Relaxed structures: Al4P2AsSb

A uniaxial stress strained Al4P2AsSb along [100]. Positive strain is tensile. Indices refer to the conventional cell of the ordered crystal (Pmm2). On the tetragonal axes of the simpler crystal in which As and Sb aren't told apart, [100] is of the type <100>. The atoms and the rest of the lattice relaxed, so that the only stress is the imposed one.

Al4P2AsSb (Pmm2), +0.5% uniaxial strain along [100], relaxed in PBE (VASP):
{"group": "Pmm2", "cell": {"a": 4.075, "b": 8.122, "c": 5.72}, "sites": [["Al", "1a", 0, 0, 0.2502], ["Al", "1b", 0, 0.5, 0.288], ["Al", "2h", 0.5, 0.2356, 0.7308], ["As", "1c", 0.5, 0, 0.0008], ["P", "2g", 0, 0.2413, 0.5], ["Sb", "1d", 0.5, 0.5, 0.9993]]}

Al4P2AsSb (Pmm2), +1% uniaxial strain along [100], relaxed in PBE (VASP):
{"group": "Pmm2", "cell": {"a": 4.095, "b": 8.121, "c": 5.707}, "sites": [["Al", "1a", 0, 0, 0.25], ["Al", "1b", 0, 0.5, 0.2877], ["Al", "2h", 0.5, 0.2356, 0.7305], ["As", "1c", 0.5, 0, 0.0012], ["P", "2g", 0, 0.2413, 0.5003], ["Sb", "1d", 0.5, 0.5, 0.9997]]}

Al4P2AsSb (Pmm2), +1.5% uniaxial strain along [100], relaxed in PBE (VASP):
{"group": "Pmm2", "cell": {"a": 4.116, "b": 8.12, "c": 5.693}, "sites": [["Al", "1a", 0, 0, 0.2497], ["Al", "1b", 0, 0.5, 0.2873], ["Al", "2h", 0.5, 0.2356, 0.7301], ["As", "1c", 0.5, 0, 0.0016], ["P", "2g", 0, 0.2413, 0.5006], ["Sb", "1d", 0.5, 0.5, 0]]}

Al4P2AsSb (Pmm2), +1.5% uniaxial strain along [100], other dimensions held, relaxed in PBE (VASP):
{"group": "Pmm2", "cell": {"a": 4.116, "b": 8.123, "c": 5.734}, "sites": [["Al", "1a", 0, 0, 0.2497], ["Al", "1b", 0, 0.5, 0.287], ["Al", "2h", 0.5, 0.2357, 0.7303], ["As", "1c", 0.5, 0, 0.0014], ["P", "2g", 0, 0.2413, 0.5006], ["Sb", "1d", 0.5, 0.5, 0.0002]]}
